Relaxed structures: Mg2CdZnTe4

One point defect at a time was put into Mg2CdZnTe4: Zn vacancy; Cd vacancy. The perfect cell has 32 atoms. Its lattice was held, and the atoms relaxed.

Mg2CdZnTe4 (I-42m), relaxed in r2SCAN:
{"group": "I-42m", "cell": {"a": 6.407, "c": 25.539}, "sites": [["Cd", "4e", 0, 0, 0.1265], ["Mg", "4c", 0, 0.5, 0], ["Mg", "4d", 0, 0.5, 0.25], ["Te", "8i", 0.2357, 0.2357, 0.3136], ["Te", "8i", 0.2409, 0.2409, 0.5638], ["Zn", "4e", 0, 0, 0.3761]]}

Mg2CdZnTe4 (I-42m), relaxed in PBEsol:
{"group": "I-42m", "cell": {"a": 6.357, "c": 25.419}, "sites": [["Cd", "4e", 0, 0, 0.1265], ["Mg", "4c", 0, 0.5, 0], ["Mg", "4d", 0, 0.5, 0.25], ["Te", "8i", 0.2359, 0.7641, 0.6859], ["Te", "8i", 0.2411, 0.2411, 0.5643], ["Zn", "4e", 0, 0, 0.3762]]}

A neutral Zn vacancy in Mg2CdZnTe4 (I-42m), 32-atom cell, spin-polarized, relaxed in r2SCAN:
{"group": "Amm2", "cell": {"a": 9.061, "b": 9.061, "c": 25.539}, "sites": [["Cd", "2a", 0, 0, 0.1255], ["Cd", "2a", 0, 0, 0.8738], ["Cd", "2b", 0.5, 0, 0.3734], ["Cd", "2b", 0.5, 0, 0.6292], ["Mg", "8f", 0.2489, 0.2473, 0.0009], ["Mg", "8f", 0.2542, 0.2493, 0.749], ["Te", "4c", 0.2365, 0, 0.3131], ["Te", "4c", 0.2421, 0, 0.5643], ["Te", "4c", 0.2616, 0, 0.0647], ["Te", "4c", 0.2642, 0, 0.814], ["Te", "4d", 0, 0.2364, 0.6865], ["Te", "4d", 0, 0.2397, 0.4357], ["Te", "4e", 0.5, 0.2281, 0.1846], ["Te", "4e", 0.5, 0.2412, 0.9365], ["Zn", "2a", 0, 0, 0.3754], ["Zn", "2a", 0, 0, 0.624], ["Zn", "2b", 0.5, 0, 0.8766]]}

A neutral Zn vacancy in Mg2CdZnTe4 (I-42m), 32-atom cell, spin-polarized, relaxed in PBEsol:
{"group": "Amm2", "cell": {"a": 8.99, "b": 8.99, "c": 25.419}, "sites": [["Cd", "2a", 0, 0, 0.1242], ["Cd", "2a", 0, 0, 0.873], ["Cd", "2b", 0.5, 0, 0.3737], ["Cd", "2b", 0.5, 0, 0.629], ["Mg", "8f", 0.249, 0.244, 0.0016], ["Mg", "8f", 0.2566, 0.2498, 0.2484], ["Te", "4c", 0.2364, 0, 0.3138], ["Te", "4c", 0.2422, 0, 0.5647], ["Te", "4c", 0.2647, 0, 0.8138], ["Te", "4c", 0.2702, 0, 0.068], ["Te", "4d", 0, 0.2376, 0.6859], ["Te", "4d", 0, 0.2413, 0.4357], ["Te", "4e", 0.5, 0.2224, 0.1818], ["Te", "4e", 0.5, 0.2409, 0.9363], ["Zn", "2a", 0, 0, 0.3761], ["Zn", "2a", 0, 0, 0.6241], ["Zn", "2b", 0.5, 0, 0.8765]]}

A neutral Cd vacancy in Mg2CdZnTe4 (I-42m), 32-atom cell, spin-polarized, relaxed in r2SCAN:
{"group": "Amm2", "cell": {"a": 9.061, "b": 9.061, "c": 25.539}, "sites": [["Cd", "2a", 0, 0, 0.8741], ["Cd", "2b", 0.5, 0, 0.3733], ["Cd", "2b", 0.5, 0, 0.6269], ["Mg", "8f", 0.2461, 0.2492, 0.7489], ["Mg", "8f", 0.2507, 0.2439, 0.0013], ["Te", "4c", 0.2344, 0, 0.3133], ["Te", "4c", 0.2445, 0, 0.562], ["Te", "4c", 0.2571, 0, 0.0682], ["Te", "4c", 0.2628, 0, 0.8135], ["Te", "4d", 0, 0.2289, 0.6831], ["Te", "4d", 0, 0.2415, 0.4371], ["Te", "4e", 0.5, 0.2372, 0.1875], ["Te", "4e", 0.5, 0.2397, 0.936], ["Zn", "2a", 0, 0, 0.3768], ["Zn", "2a", 0, 0, 0.6191], ["Zn", "2b", 0.5, 0, 0.1256], ["Zn", "2b", 0.5, 0, 0.8755]]}

A neutral Cd vacancy in Mg2CdZnTe4 (I-42m), 32-atom cell, spin-polarized, relaxed in PBEsol (doubtful):
{"group": "Amm2", "cell": {"a": 8.99, "b": 8.99, "c": 25.419}, "sites": [["Cd", "2a", 0, 0, 0.8743], ["Cd", "2b", 0.5, 0, 0.3741], ["Cd", "2b", 0.5, 0, 0.6267], ["Mg", "8f", 0.2413, 0.2492, 0.2475], ["Mg", "8f", 0.251, 0.241, 0.0024], ["Te", "4c", 0.2353, 0, 0.314], ["Te", "4c", 0.2424, 0, 0.5634], ["Te", "4c", 0.2482, 0, 0.0716], ["Te", "4c", 0.2607, 0, 0.8128], ["Te", "4d", 0, 0.2417, 0.4371], ["Te", "4d", 0, 0.2483, 0.6784], ["Te", "4e", 0.5, 0.2369, 0.187], ["Te", "4e", 0.5, 0.2382, 0.9357], ["Zn", "2a", 0, 0, 0.3769], ["Zn", "2a", 0, 0, 0.6234], ["Zn", "2b", 0.5, 0, 0.1243], ["Zn", "2b", 0.5, 0, 0.8741]]}
